Relaxed structures: SnTe

In SnTe, every Te atom was replaced by As, Se or Sb. Each began in the structure of SnTe, and the atoms and the lattice relaxed within its symmetry.

SnAs (Fm-3m), held on the lattice of SnTe, relaxed in PBEsol (Quantum ESPRESSO):
{"group": "Fm-3m", "cell": {"a": 6.278}, "sites": [["As", "4b", 0, 0, 0.5], ["Sn", "4a", 0, 0, 0]]}

SnAs (Fm-3m), held on the lattice of SnTe, relaxed in PBE (VASP):
{"group": "Fm-3m", "cell": {"a": 6.405}, "sites": [["As", "4b", 0, 0, 0.5], ["Sn", "4a", 0, 0, 0]]}

SnAs (Fm-3m), held on the lattice of SnTe, relaxed in r2SCAN (GPAW):
{"group": "Fm-3m", "cell": {"a": 6.36}, "sites": [["As", "4b", 0, 0, 0.5], ["Sn", "4a", 0, 0, 0]]}

SnAs (Fm-3m), held on the lattice of SnTe, relaxed in LDA (CP2K):
{"group": "Fm-3m", "cell": {"a": 6.253}, "sites": [["As", "4b", 0, 0, 0.5], ["Sn", "4a", 0, 0, 0]]}
